Orthorhombic Hf5ZrAuSn from first principles

Hf5ZrAuSn was built from Zr6AuSn (Pm-3) by replacing 83.3% of the Zr by Hf in an ordered pattern.

We optimised the atoms and lattice with plane-wave r2SCAN in our DFT code, keeping the symmetry. We then ran LDA (VASP) on the result. For comparison we relaxed it with PBEsol (our DFT code) and the machine-learned potential PET-OMat-S.

Computing times, on virtual CPUs of a shared Intel Xeon server
Method | k-points | One run
r2SCAN (our DFT code) | 6×6×6 | 3.4 min on 2 CPUs
PBEsol (our DFT code) | 6×6×6 | 4.1 min on 1 CPU
LDA (VASP) | 6×6×6 | not given
r2SCAN+SOC (our DFT code) | 6×6×6 | 5.6 min on 4 CPUs
PET-OMat-S | n/a | under 1 s on 1 CPU
One run is the wall time to compute the 8-atom cell from scratch, at fixed geometry with those k-points, plus any analysis of its bands, orbitals and charges, which differs between methods.

The density of states is a broadened average over interpolated bands, and can be 20% or more from the value at the Fermi level itself.

Formation energy (eV/atom): r2SCAN gives −0.303, PBEsol gives −0.334, PET-OMat-S gives −0.287
Volume per atom (Å³): r2SCAN gives 20.92, PBEsol gives 20.32, PET-OMat-S gives 21.14
Bulk modulus (GPa): PBEsol gives 127, PET-OMat-S gives 118
Density of states within 0.4 eV of E_F (states/eV per atom): r2SCAN gives 0.77, PBEsol gives 0.81, LDA gives 0.85
Shear modulus (GPa): PBEsol gives 71, PET-OMat-S gives 66
Debye temperature from elasticity (K): PBEsol gives 280, PET-OMat-S gives 271

It has no band gap in r2SCAN, and the states at the Fermi level are mainly Hf d.

At 0 K, r2SCAN finds no imaginary vibration at the zone centre.

The crystal is orthorhombic (Pmm2). Its primitive cell in POSCAR format:
Hf5ZrAuSn
1.0
5.5 0 0
0 5.5097 0
0 0 5.5229
Hf Zr Sn Au
5 1 1 1
Direct
0.2457 0 0.5
0.4982 0.2465 0
0.4982 0.7535 0
0.0002 0.5 0.2458
0.0002 0.5 0.7542
0.7554 0 0.5
0.5004 0.5 0.5
0.0016 0 0